Relaxed structures: KRhTe2

In KRhTe2, one Rh atom in 9 was replaced by Co, Ru or Ir. All runs used one cell of 36 atoms, in which the atoms and the lattice relaxed.

KRhTe2 (P-3m1), relaxed in HISS:
{"group": "P-3m1", "cell": {"a": 4.06, "c": 7.81}, "sites": [["K", "1a", 0, 0, 0], ["Rh", "1b", 0, 0, 0.5], ["Te", "2d", "1/3", "2/3", 0.6662]]}

Co substituting for Rh in KRhTe2 (P-3m1), 1 in 9, relaxed in r2SCAN:
{"group": "R-3m", "cell": {"a": 12.249, "c": 23.328}, "sites": [["Co", "3a", 0, 0, 0], ["K", "3b", 0, 0, 0.5], ["K", "6c", 0, 0, 0.1682], ["K", "18g", 0, 0.3334, 0.5], ["Rh", "6c", 0, 0, 0.3334], ["Rh", "18f", 0, 0.3318, 0], ["Te", "18h", 0.1082, 0.2164, 0.0554], ["Te", "18h", 0.1106, 0.5553, 0.056], ["Te", "18h", 0.1107, 0.5553, 0.3891]]}

Co substituting for Rh in KRhTe2 (P-3m1), 1 in 9, relaxed in PBEsol:
{"group": "R-3m", "cell": {"a": 12.171, "c": 22.976}, "sites": [["Co", "3a", 0, 0, 0], ["K", "3b", 0, 0, 0.5], ["K", "6c", 0, 0, 0.1684], ["K", "18g", 0, 0.3334, 0.5], ["Rh", "6c", 0, 0, 0.3334], ["Rh", "18f", 0, 0.3315, 0], ["Te", "18h", 0.1075, 0.215, 0.0544], ["Te", "18h", 0.1105, 0.5553, 0.3884], ["Te", "18h", 0.1106, 0.5553, 0.0552]]}

Co substituting for Rh in KRhTe2 (P-3m1), 1 in 9, relaxed in HISS:
{"group": "R-3m", "cell": {"a": 12.131, "c": 23.474}, "sites": [["Co", "3a", 0, 0, 0], ["K", "3b", 0, 0, 0.5], ["K", "6c", 0, 0, 0.1681], ["K", "18g", 0, 0.3334, 0.5], ["Rh", "6c", 0, 0, 0.3334], ["Rh", "18f", 0, 0.3319, 0], ["Te", "18h", 0.1085, 0.2169, 0.0552], ["Te", "18h", 0.1105, 0.5553, 0.0555], ["Te", "18h", 0.1108, 0.5554, 0.3887]]}

Co substituting for Rh in KRhTe2 (P-3m1), 1 in 9, relaxed in HSE06:
{"group": "R-3m", "cell": {"a": 12.178, "c": 23.418}, "sites": [["Co", "3a", 0, 0, 0], ["K", "3b", 0, 0, 0.5], ["K", "6c", 0, 0, 0.1683], ["K", "18g", 0, 0.3334, 0.5], ["Rh", "6c", 0, 0, 0.3335], ["Rh", "18f", 0, 0.3319, 0], ["Te", "18h", 0.1085, 0.2169, 0.055], ["Te", "18h", 0.1105, 0.5552, 0.0552], ["Te", "18h", 0.1108, 0.5554, 0.3883]]}

Ru substituting for Rh in KRhTe2 (P-3m1), 1 in 9, spin-polarized, relaxed in r2SCAN:
{"group": "R-3m", "cell": {"a": 12.286, "c": 23.338}, "sites": [["K", "3b", 0, 0, 0.5], ["K", "6c", 0, 0, 0.1658], ["K", "18g", 0, 0.3331, 0.5], ["Rh", "6c", 0, 0, 0.3336], ["Rh", "18f", 0, 0.3343, 0], ["Ru", "3a", 0, 0, 0], ["Te", "18h", 0.1106, 0.5553, 0.7228], ["Te", "18h", 0.111, 0.2219, 0.3893], ["Te", "18h", 0.1111, 0.2222, 0.7224]]}

Ru substituting for Rh in KRhTe2 (P-3m1), 1 in 9, spin-polarized, relaxed in PBEsol:
{"group": "R-3m", "cell": {"a": 12.218, "c": 22.952}, "sites": [["K", "3b", 0, 0, 0.5], ["K", "6c", 0, 0, 0.166], ["K", "18g", 0, 0.3331, 0.5], ["Rh", "6c", 0, 0, 0.3336], ["Rh", "18f", 0, 0.3342, 0], ["Ru", "3a", 0, 0, 0], ["Te", "18h", 0.1109, 0.5555, 0.7219], ["Te", "18h", 0.111, 0.222, 0.3887], ["Te", "18h", 0.111, 0.5555, 0.3883]]}

Ir substituting for Rh in KRhTe2 (P-3m1), 1 in 9, relaxed in r2SCAN:
{"group": "R-3m", "cell": {"a": 12.303, "c": 23.277}, "sites": [["Ir", "3a", 0, 0, 0], ["K", "3b", 0, 0, 0.5], ["K", "6c", 0, 0, 0.1664], ["K", "18g", 0, 0.3334, 0.5], ["Rh", "6c", 0, 0, 0.3333], ["Rh", "18f", 0, 0.3333, 0], ["Te", "18h", 0.111, 0.5555, 0.3893], ["Te", "18h", 0.1111, 0.2221, 0.0557], ["Te", "18h", 0.1111, 0.2221, 0.3892]]}

Ir substituting for Rh in KRhTe2 (P-3m1), 1 in 9, relaxed in PBEsol:
{"group": "R-3m", "cell": {"a": 12.235, "c": 22.923}, "sites": [["Ir", "3a", 0, 0, 0], ["K", "3b", 0, 0, 0.5], ["K", "6c", 0, 0, 0.1663], ["K", "18g", 0, 0.3334, 0.5], ["Rh", "6c", 0, 0, 0.3333], ["Rh", "18f", 0, 0.3334, 0], ["Te", "18h", 0.1107, 0.5553, 0.7218], ["Te", "18h", 0.1111, 0.5555, 0.3885], ["Te", "18h", 0.1111, 0.2221, 0.3884]]}

Ir substituting for Rh in KRhTe2 (P-3m1), 1 in 9, relaxed in HISS:
{"group": "R-3m", "cell": {"a": 12.186, "c": 23.417}, "sites": [["Ir", "3a", 0, 0, 0], ["K", "3b", 0, 0, 0.5], ["K", "6c", 0, 0, 0.1664], ["K", "18g", 0, 0.3333, 0.5], ["Rh", "6c", 0, 0, 0.3333], ["Rh", "18f", 0, 0.3333, 0], ["Te", "18h", 0.111, 0.5555, 0.3888], ["Te", "18h", 0.1111, 0.2221, 0.3887], ["Te", "18h", 0.1111, 0.2222, 0.0553]]}

Ir substituting for Rh in KRhTe2 (P-3m1), 1 in 9, relaxed in HSE06:
{"group": "R-3m", "cell": {"a": 12.235, "c": 23.355}, "sites": [["Ir", "3a", 0, 0, 0], ["K", "3b", 0, 0, 0.5], ["K", "6c", 0, 0, 0.1664], ["K", "18g", 0, 0.3333, 0.5], ["Rh", "6c", 0, 0, 0.3332], ["Rh", "18f", 0, 0.3333, 0], ["Te", "18h", 0.111, 0.5555, 0.7217], ["Te", "18h", 0.111, 0.5555, 0.3885], ["Te", "18h", 0.1111, 0.2221, 0.3884]]}
